Relaxed structures: ZnCdSe2

The amount of As in ZnCdSe2 was varied, by putting it in place of one Se atom (next to 4 Zn) in cells of 32 and 8 atoms. In each cell the atoms and the lattice relaxed.

ZnCdSe2 (P3m1), relaxed in PBE (VASP):
{"group": "P3m1", "cell": {"a": 4.207, "c": 13.917}, "sites": [["Cd", "1a", 0, 0, 0.2557], ["Cd", "1c", "2/3", "1/3", 0.989], ["Se", "1a", 0, 0, 0.064], ["Se", "1a", 0, 0, 0.5627], ["Se", "1c", "2/3", "1/3", 0.3301], ["Se", "1c", "2/3", "1/3", 0.7966], ["Zn", "1a", 0, 0, 0.7416], ["Zn", "1c", "2/3", "1/3", 0.5085]]}

ZnCdSe2 (P3m1), relaxed in LDA (CP2K):
{"group": "P3m1", "cell": {"a": 4.089, "c": 13.586}, "sites": [["Cd", "1a", 0, 0, 0.2551], ["Cd", "1c", "2/3", "1/3", 0.9881], ["Se", "1a", 0, 0, 0.0642], ["Se", "1a", 0, 0, 0.5629], ["Se", "1c", "2/3", "1/3", 0.3309], ["Se", "1c", "2/3", "1/3", 0.7963], ["Zn", "1a", 0, 0, 0.7419], ["Zn", "1c", "2/3", "1/3", 0.5089]]}

As substituting for Se (next to 4 Zn) in ZnCdSe2 (P3m1), 6.25% As, relaxed in PBE (VASP):
{"group": "P3m1", "cell": {"a": 8.385, "c": 13.987}, "sites": [["As", "1a", 0, 0, 0.5644], ["Cd", "1a", 0, 0, 0.2558], ["Cd", "1b", "1/3", "2/3", 0.9859], ["Cd", "3d", 0.002, 0.501, 0.2543], ["Cd", "3d", 0.3339, 0.1669, 0.9886], ["Se", "1a", 0, 0, 0.0652], ["Se", "1b", "1/3", "2/3", 0.3321], ["Se", "1b", "1/3", "2/3", 0.7954], ["Se", "3d", 0.0015, 0.5008, 0.0643], ["Se", "3d", 0.3343, 0.1671, 0.7983], ["Se", "3d", 0.3355, 0.1678, 0.3301], ["Se", "3d", 0.5007, 0.0014, 0.5628], ["Zn", "1a", 0, 0, 0.7371], ["Zn", "1b", "1/3", "2/3", 0.5112], ["Zn", "3d", 0.3242, 0.1621, 0.5088], ["Zn", "3d", 0.5012, 0.0023, 0.7414]]}

As substituting for Se (next to 4 Zn) in ZnCdSe2 (P3m1), 6.25% As, relaxed in LDA (CP2K):
{"group": "P3m1", "cell": {"a": 8.146, "c": 13.653}, "sites": [["As", "1a", 0, 0, 0.5641], ["Cd", "1a", 0, 0, 0.2559], ["Cd", "1b", "1/3", "2/3", 0.9843], ["Cd", "3d", 0.0024, 0.5012, 0.2537], ["Cd", "3d", 0.3337, 0.1668, 0.9876], ["Se", "1a", 0, 0, 0.0659], ["Se", "1b", "1/3", "2/3", 0.3336], ["Se", "1b", "1/3", "2/3", 0.7944], ["Se", "3d", 0.0019, 0.5009, 0.0644], ["Se", "3d", 0.3336, 0.1668, 0.798], ["Se", "3d", 0.336, 0.168, 0.3312], ["Se", "3d", 0.501, 0.002, 0.5629], ["Zn", "1a", 0, 0, 0.7371], ["Zn", "1b", "1/3", "2/3", 0.5125], ["Zn", "3d", 0.3251, 0.1625, 0.5092], ["Zn", "3d", 0.5014, 0.0028, 0.7414]]}

As substituting for Se (next to 4 Zn) in ZnCdSe2 (P3m1), 25% As, relaxed in PBE (VASP):
8
Lattice="2.0844 -3.6103 0 -4.1689 0 0 0 0 -14.116" pbc="T T T"
Cd -2.084 -1.203 -13.944
Se -2.084 -1.203 -11.289
Zn 0 -2.407 -10.449
As 0 -2.407 -7.989
Zn -2.084 -1.203 -7.153
Se -2.084 -1.203 -4.66
Cd 0 -2.407 -3.57
Se 0 -2.407 -0.914

As substituting for Se (next to 4 Zn) in ZnCdSe2 (P3m1), 25% As, relaxed in LDA (CP2K):
8
Lattice="2.0228 -3.5035 0 -4.0455 0 0 0 0 -13.7981" pbc="T T T"
Cd -2.023 -1.168 -13.609
Se -2.023 -1.168 -11.028
Zn 0 -2.336 -10.206
As 0 -2.336 -7.806
Zn -2.023 -1.168 -7.004
Se -2.023 -1.168 -4.576
Cd 0 -2.336 -3.486
Se 0 -2.336 -0.902
